Relaxed structures: FeNi3B3

Biaxial strain was applied to FeNi3B3 in the (001) plane. Positive strain is tensile. Indices refer to the conventional cell of the ordered crystal (Cc). The atoms and the rest of the lattice relaxed, so that the only stress is the imposed one.

FeNi3B3 (Cc), -1.6% biaxial strain in the (001) plane, spin-polarized, relaxed in PBE (VASP):
{"group": "Cc", "cell": {"a": 6.271, "b": 4.837, "c": 7.903, "beta": 101.54}, "sites": [["B", "4a", 0.0017, 0.0765, 0.7463], ["B", "4a", 0.2345, 0.0752, 0.9408], ["B", "4a", 0.2644, 0.4152, 0.0604], ["Fe", "4a", 0.2942, 0.0703, 0.211], ["Ni", "4a", 0.047, 0.2531, 0.4889], ["Ni", "4a", 0.2052, 0.4308, 0.7912], ["Ni", "4a", 0.453, 0.2557, 0.5114]]}

FeNi3B3 (Cc), -0.8% biaxial strain in the (001) plane, spin-polarized, relaxed in PBE (VASP):
{"group": "Cc", "cell": {"a": 6.322, "b": 4.876, "c": 7.846, "beta": 101.67}, "sites": [["B", "4a", 0.0018, 0.0763, 0.7462], ["B", "4a", 0.2344, 0.076, 0.9416], ["B", "4a", 0.2647, 0.4146, 0.0596], ["Fe", "4a", 0.2941, 0.0722, 0.2122], ["Ni", "4a", 0.0468, 0.2526, 0.4868], ["Ni", "4a", 0.2051, 0.4289, 0.79], ["Ni", "4a", 0.4532, 0.2559, 0.5136]]}

FeNi3B3 (Cc), +0.8% biaxial strain in the (001) plane, spin-polarized, relaxed in PBE (VASP):
{"group": "Cc", "cell": {"a": 6.424, "b": 4.955, "c": 7.742, "beta": 101.92}, "sites": [["B", "4a", 0.0021, 0.0765, 0.746], ["B", "4a", 0.2338, 0.0778, 0.9427], ["B", "4a", 0.2655, 0.4134, 0.0585], ["Fe", "4a", 0.2941, 0.0753, 0.2143], ["Ni", "4a", 0.0463, 0.2511, 0.4829], ["Ni", "4a", 0.2045, 0.4261, 0.788], ["Ni", "4a", 0.4538, 0.2565, 0.5176]]}

FeNi3B3 (Cc), +1.6% biaxial strain in the (001) plane, spin-polarized, relaxed in PBE (VASP):
{"group": "Cc", "cell": {"a": 6.475, "b": 4.994, "c": 7.692, "beta": 102.04}, "sites": [["B", "4a", 0.0023, 0.0767, 0.7459], ["B", "4a", 0.2333, 0.0788, 0.9431], ["B", "4a", 0.2662, 0.4127, 0.0582], ["Fe", "4a", 0.2942, 0.0766, 0.2153], ["Ni", "4a", 0.0459, 0.2502, 0.4809], ["Ni", "4a", 0.204, 0.425, 0.787], ["Ni", "4a", 0.4541, 0.2569, 0.5196]]}

FeNi3B3 (Cc), +1.6% biaxial strain in the (001) plane, other dimensions held, spin-polarized, relaxed in PBE (VASP):
{"group": "Cc", "cell": {"a": 6.475, "b": 4.994, "c": 7.798, "beta": 101.98}, "sites": [["B", "4a", 0.0022, 0.0798, 0.7456], ["B", "4a", 0.2333, 0.0781, 0.9423], ["B", "4a", 0.2657, 0.4131, 0.0589], ["Fe", "4a", 0.2927, 0.0749, 0.2138], ["Ni", "4a", 0.0467, 0.2512, 0.4852], ["Ni", "4a", 0.2059, 0.4264, 0.7888], ["Ni", "4a", 0.4534, 0.2569, 0.5155]]}
